Relaxed structures: ZrNiCuAl

In ZrNiCuAl, every Zr atom was replaced by Ti or Nb. Each began in the structure of ZrNiCuAl, and the atoms and the lattice relaxed within its symmetry.

ZrNiCuAl (P63mc), relaxed in PBEsol (our DFT code):
{"group": "P6_3mc", "cell": {"a": 4.138, "c": 7.896}, "sites": [["Al", "2a", 0, 0, 0.2629], ["Cu", "2b", "1/3", "2/3", 0.665], ["Ni", "2b", "1/3", "2/3", 0.3341], ["Zr", "2b", "1/3", "2/3", 0.9998]]}

ZrNiCuAl (P63mc), relaxed in vdW-DF3-opt1 (Quantum ESPRESSO):
{"group": "P6_3mc", "cell": {"a": 4.138, "c": 7.913}, "sites": [["Al", "2a", 0, 0, 0.2629], ["Cu", "2b", "1/3", "2/3", 0.6646], ["Ni", "2b", "1/3", "2/3", 0.3345], ["Zr", "2b", "1/3", "2/3", 0.9998]]}

ZrNiCuAl (P63mc), relaxed in rVV10 (VASP):
{"group": "P6_3mc", "cell": {"a": 4.197, "c": 8.067}, "sites": [["Al", "2a", 0, 0, 0.2638], ["Cu", "2b", "1/3", "2/3", 0.6642], ["Ni", "2b", "1/3", "2/3", 0.3344], ["Zr", "2b", "1/3", "2/3", 0.9993]]}

ZrNiCuAl (P63mc), relaxed in r2SCAN+rVV10 (our DFT code):
{"group": "P6_3mc", "cell": {"a": 4.138, "c": 7.957}, "sites": [["Al", "2a", 0, 0, 0.2629], ["Cu", "2b", "1/3", "2/3", 0.6657], ["Ni", "2b", "1/3", "2/3", 0.3336], ["Zr", "2b", "1/3", "2/3", 0.9995]]}

ZrNiCuAl (P63mc), relaxed in HSE06 (our DFT code):
{"group": "P6_3mc", "cell": {"a": 4.159, "c": 7.965}, "sites": [["Al", "2a", 0, 0, 0.2652], ["Cu", "2b", "1/3", "2/3", 0.6652], ["Ni", "2b", "1/3", "2/3", 0.3324], ["Zr", "2b", "1/3", "2/3", 0.999]]}

ZrNiCuAl (P63mc), relaxed in HISS (our DFT code):
{"group": "P6_3mc", "cell": {"a": 4.146, "c": 7.959}, "sites": [["Al", "2a", 0, 0, 0.2652], ["Cu", "2b", "1/3", "2/3", 0.6658], ["Ni", "2b", "1/3", "2/3", 0.3317], ["Zr", "2b", "1/3", "2/3", 0.999]]}

ZrNiCuAl (P63mc), relaxed in LDA (SIESTA):
{"group": "P6_3mc", "cell": {"a": 4.102, "c": 7.822}, "sites": [["Al", "2a", 0, 0, 0.2634], ["Cu", "2b", "1/3", "2/3", 0.6644], ["Ni", "2b", "1/3", "2/3", 0.3342], ["Zr", "2b", "1/3", "2/3", 0.9998]]}

TiNiCuAl (P63mc), relaxed in PBEsol (our DFT code):
{"group": "P6_3mc", "cell": {"a": 4.048, "c": 7.494}, "sites": [["Al", "2a", 0, 0, 0.2654], ["Cu", "2b", "1/3", "2/3", 0.6628], ["Ni", "2b", "1/3", "2/3", 0.3339], ["Ti", "2b", "1/3", "2/3", 0.9997]]}

TiNiCuAl (P63mc), relaxed in rVV10 (VASP):
{"group": "P6_3mc", "cell": {"a": 4.106, "c": 7.639}, "sites": [["Al", "2a", 0, 0, 0.2668], ["Cu", "2b", "1/3", "2/3", 0.6618], ["Ni", "2b", "1/3", "2/3", 0.3343], ["Ti", "2b", "1/3", "2/3", 0.9989]]}

TiNiCuAl (P63mc), relaxed in r2SCAN+rVV10 (our DFT code):
{"group": "P6_3mc", "cell": {"a": 4.048, "c": 7.521}, "sites": [["Al", "2a", 0, 0, 0.2653], ["Cu", "2b", "1/3", "2/3", 0.6631], ["Ni", "2b", "1/3", "2/3", 0.334], ["Ti", "2b", "1/3", "2/3", 0.9994]]}

TiNiCuAl (P63mc), relaxed in HSE06 (our DFT code):
{"group": "P6_3mc", "cell": {"a": 4.067, "c": 7.527}, "sites": [["Al", "2a", 0, 0, 0.2682], ["Cu", "2b", "1/3", "2/3", 0.6626], ["Ni", "2b", "1/3", "2/3", 0.332], ["Ti", "2b", "1/3", "2/3", 0.999]]}

TiNiCuAl (P63mc), relaxed in HISS (our DFT code):
{"group": "P6_3mc", "cell": {"a": 4.052, "c": 7.495}, "sites": [["Al", "2a", 0, 0, 0.2682], ["Cu", "2b", "1/3", "2/3", 0.6631], ["Ni", "2b", "1/3", "2/3", 0.3312], ["Ti", "2b", "1/3", "2/3", 0.9993]]}

TiNiCuAl (P63mc), relaxed in LDA (SIESTA):
{"group": "P6_3mc", "cell": {"a": 4.008, "c": 7.428}, "sites": [["Al", "2a", 0, 0, 0.2656], ["Cu", "2b", "1/3", "2/3", 0.6624], ["Ni", "2b", "1/3", "2/3", 0.3341], ["Ti", "2b", "1/3", "2/3", 0.9998]]}

NbNiCuAl (P63mc), relaxed in PBEsol (our DFT code):
{"group": "P6_3mc", "cell": {"a": 4.061, "c": 7.629}, "sites": [["Al", "2a", 0, 0, 0.2622], ["Cu", "2b", "1/3", "2/3", 0.6617], ["Nb", "2b", "1/3", "2/3", 0.0001], ["Ni", "2b", "1/3", "2/3", 0.3378]]}

NbNiCuAl (P63mc), relaxed in vdW-DF3-opt1 (Quantum ESPRESSO):
{"group": "P6_3mc", "cell": {"a": 4.062, "c": 7.649}, "sites": [["Al", "2a", 0, 0, 0.2622], ["Cu", "2b", "1/3", "2/3", 0.6614], ["Nb", "2b", "1/3", "2/3", 0.0001], ["Ni", "2b", "1/3", "2/3", 0.3382]]}

NbNiCuAl (P63mc), relaxed in rVV10 (VASP):
{"group": "P6_3mc", "cell": {"a": 4.12, "c": 7.781}, "sites": [["Al", "2a", 0, 0, 0.263], ["Cu", "2b", "1/3", "2/3", 0.661], ["Nb", "2b", "1/3", "2/3", 0.9995], ["Ni", "2b", "1/3", "2/3", 0.3383]]}

NbNiCuAl (P63mc), relaxed in r2SCAN+rVV10 (our DFT code):
{"group": "P6_3mc", "cell": {"a": 4.062, "c": 7.656}, "sites": [["Al", "2a", 0, 0, 0.2617], ["Cu", "2b", "1/3", "2/3", 0.662], ["Nb", "2b", "1/3", "2/3", 0.0001], ["Ni", "2b", "1/3", "2/3", 0.338]]}

NbNiCuAl (P63mc), relaxed in HSE06 (our DFT code):
{"group": "P6_3mc", "cell": {"a": 4.082, "c": 7.633}, "sites": [["Al", "2a", 0, 0, 0.2648], ["Cu", "2b", "1/3", "2/3", 0.661], ["Nb", "2b", "1/3", "2/3", 0], ["Ni", "2b", "1/3", "2/3", 0.3359]]}

NbNiCuAl (P63mc), relaxed in HISS (our DFT code):
{"group": "P6_3mc", "cell": {"a": 4.067, "c": 7.612}, "sites": [["Al", "2a", 0, 0, 0.2645], ["Cu", "2b", "1/3", "2/3", 0.6615], ["Nb", "2b", "1/3", "2/3", 0.0001], ["Ni", "2b", "1/3", "2/3", 0.3357]]}

NbNiCuAl (P63mc), relaxed in LDA (SIESTA):
{"group": "P6_3mc", "cell": {"a": 4.026, "c": 7.571}, "sites": [["Al", "2a", 0, 0, 0.2627], ["Cu", "2b", "1/3", "2/3", 0.6613], ["Nb", "2b", "1/3", "2/3", 0.0001], ["Ni", "2b", "1/3", "2/3", 0.3377]]}

NbNiCuAl (P63mc), held on the lattice of ZrNiCuAl, relaxed in r2SCAN (our DFT code):
{"group": "P6_3mc", "cell": {"a": 4.148, "c": 7.981}, "sites": [["Al", "2a", 0, 0, 0.263], ["Cu", "2b", "1/3", "2/3", 0.6617], ["Nb", "2b", "1/3", "2/3", 0.9977], ["Ni", "2b", "1/3", "2/3", 0.3394]]}

NbNiCuAl (P63mc), held on the lattice of ZrNiCuAl, relaxed in PBEsol (our DFT code):
{"group": "P6_3mc", "cell": {"a": 4.138, "c": 7.896}, "sites": [["Al", "2a", 0, 0, 0.2635], ["Cu", "2b", "1/3", "2/3", 0.6613], ["Nb", "2b", "1/3", "2/3", 0.9986], ["Ni", "2b", "1/3", "2/3", 0.3384]]}

NbNiCuAl (P63mc), held on the lattice of ZrNiCuAl, relaxed in rVV10 (VASP):
{"group": "P6_3mc", "cell": {"a": 4.197, "c": 8.067}, "sites": [["Al", "2a", 0, 0, 0.2647], ["Cu", "2b", "1/3", "2/3", 0.6605], ["Nb", "2b", "1/3", "2/3", 0.9974], ["Ni", "2b", "1/3", "2/3", 0.3392]]}

NbNiCuAl (P63mc), held on the lattice of ZrNiCuAl, relaxed in r2SCAN+rVV10 (our DFT code):
{"group": "P6_3mc", "cell": {"a": 4.138, "c": 7.956}, "sites": [["Al", "2a", 0, 0, 0.2626], ["Cu", "2b", "1/3", "2/3", 0.6618], ["Nb", "2b", "1/3", "2/3", 0.998], ["Ni", "2b", "1/3", "2/3", 0.3393]]}

NbNiCuAl (P63mc), held on the lattice of ZrNiCuAl, relaxed in HSE06 (our DFT code):
{"group": "P6_3mc", "cell": {"a": 4.159, "c": 7.965}, "sites": [["Al", "2a", 0, 0, 0.2669], ["Cu", "2b", "1/3", "2/3", 0.6606], ["Nb", "2b", "1/3", "2/3", 0.9972], ["Ni", "2b", "1/3", "2/3", 0.337]]}

NbNiCuAl (P63mc), held on the lattice of ZrNiCuAl, relaxed in HISS (our DFT code):
{"group": "P6_3mc", "cell": {"a": 4.146, "c": 7.96}, "sites": [["Al", "2a", 0, 0, 0.2666], ["Cu", "2b", "1/3", "2/3", 0.6611], ["Nb", "2b", "1/3", "2/3", 0.9972], ["Ni", "2b", "1/3", "2/3", 0.3369]]}

NbNiCuAl (P63mc), held on the lattice of ZrNiCuAl, relaxed in LDA (SIESTA):
{"group": "P6_3mc", "cell": {"a": 4.102, "c": 7.822}, "sites": [["Al", "2a", 0, 0, 0.2641], ["Cu", "2b", "1/3", "2/3", 0.6609], ["Nb", "2b", "1/3", "2/3", 0.9987], ["Ni", "2b", "1/3", "2/3", 0.3381]]}
